Relaxed structures: Sc8In

In Sc8In, a fraction x of the Sc atoms was replaced by Hf. Every composition used one cell of 9 atoms with 8 of these sites, and the atoms and the lattice relaxed.

Sc8In (I4/mmm), relaxed in r2SCAN-L (VASP):
{"group": "I4/mmm", "cell": {"a": 9.777, "c": 4.524}, "sites": [["In", "2a", 0, 0, 0], ["Sc", "8h", 0.1636, 0.1636, 0.5], ["Sc", "8i", 0, 0.3344, 0]]}

Sc8In (I4/mmm), relaxed in HSE06 (our DFT code):
{"group": "I4/mmm", "cell": {"a": 9.954, "c": 4.453}, "sites": [["In", "2a", 0, 0, 0], ["Sc", "8h", 0.1631, 0.1631, 0.5], ["Sc", "8i", 0, 0.3349, 0]]}

Hf3Sc5In (Imm2), relaxed in PBEsol (our DFT code):
{"group": "Imm2", "cell": {"a": 4.416, "b": 9.438, "c": 9.568}, "sites": [["Hf", "2a", 0, 0, 0.6602], ["Hf", "4d", 0, 0.3331, 0.6666], ["In", "2a", 0, 0, 0.0007], ["Sc", "2a", 0, 0, 0.3299], ["Sc", "4d", 0, 0.335, 0.0031], ["Sc", "4d", 0, 0.3359, 0.3349]]}

Hf3Sc5In (Imm2), relaxed in HSE06 (our DFT code):
{"group": "Imm2", "cell": {"a": 4.486, "b": 9.632, "c": 9.756}, "sites": [["Hf", "2a", 0, 0, 0.6606], ["Hf", "4d", 0, 0.332, 0.6665], ["In", "2a", 0, 0, 0.0022], ["Sc", "2a", 0, 0, 0.3301], ["Sc", "4d", 0, 0.335, 0.0018], ["Sc", "4d", 0, 0.3353, 0.3352]]}

Hf5Sc3In (Fmm2), relaxed in PBEsol (our DFT code):
{"group": "Fmm2", "cell": {"a": 4.339, "b": 13.45, "c": 13.422}, "sites": [["Hf", "4a", 0, 0, 0.3317], ["Hf", "8c", 0, 0.1688, 0.5024], ["Hf", "8c", 0, 0.1703, 0.1677], ["In", "4a", 0, 0, 0.9987], ["Sc", "4a", 0, 0, 0.6619], ["Sc", "8c", 0, 0.1666, 0.8337]]}

Hf5Sc3In (Fmm2), relaxed in r2SCAN-L (VASP):
{"group": "Fmm2", "cell": {"a": 4.408, "b": 13.568, "c": 13.582}, "sites": [["Hf", "4a", 0, 0, 0.3328], ["Hf", "8c", 0, 0.1688, 0.502], ["Hf", "8c", 0, 0.1702, 0.1673], ["In", "4a", 0, 0, 0.9988], ["Sc", "4a", 0, 0, 0.6624], ["Sc", "8c", 0, 0.167, 0.8338]]}

Hf5Sc3In (Fmm2), relaxed in HSE06 (our DFT code):
{"group": "Fmm2", "cell": {"a": 4.439, "b": 13.606, "c": 13.69}, "sites": [["Hf", "4a", 0, 0, 0.3339], ["Hf", "8c", 0, 0.1693, 0.5015], ["Hf", "8c", 0, 0.1712, 0.1679], ["In", "4a", 0, 0, 0.9984], ["Sc", "4a", 0, 0, 0.6617], ["Sc", "8c", 0, 0.1682, 0.8336]]}

Hf6Sc2In (Immm), relaxed in PBEsol (our DFT code):
{"group": "Immm", "cell": {"a": 4.314, "b": 9.448, "c": 9.529}, "sites": [["Hf", "4i", 0, 0, 0.3323], ["Hf", "8l", 0, 0.3334, 0.3316], ["In", "2a", 0, 0, 0], ["Sc", "4g", 0, 0.3333, 0]]}

Hf6Sc2In (Immm), relaxed in HSE06 (our DFT code):
{"group": "Immm", "cell": {"a": 4.402, "b": 9.633, "c": 9.656}, "sites": [["Hf", "4i", 0, 0, 0.3327], ["Hf", "8l", 0, 0.3327, 0.3311], ["In", "2a", 0, 0, 0], ["Sc", "4g", 0, 0.3335, 0]]}

Hf8In (I4/mmm), relaxed in r2SCAN-L (VASP):
{"group": "I4/mmm", "cell": {"a": 9.57, "c": 4.362}, "sites": [["Hf", "8h", 0.1691, 0.1691, 0.5], ["Hf", "8i", 0, 0.3359, 0], ["In", "2a", 0, 0, 0]]}

Hf8In (I4/mmm), relaxed in HSE06 (our DFT code):
{"group": "I4/mmm", "cell": {"a": 9.622, "c": 4.395}, "sites": [["Hf", "8h", 0.1699, 0.1699, 0.5], ["Hf", "8i", 0, 0.3371, 0], ["In", "2a", 0, 0, 0]]}
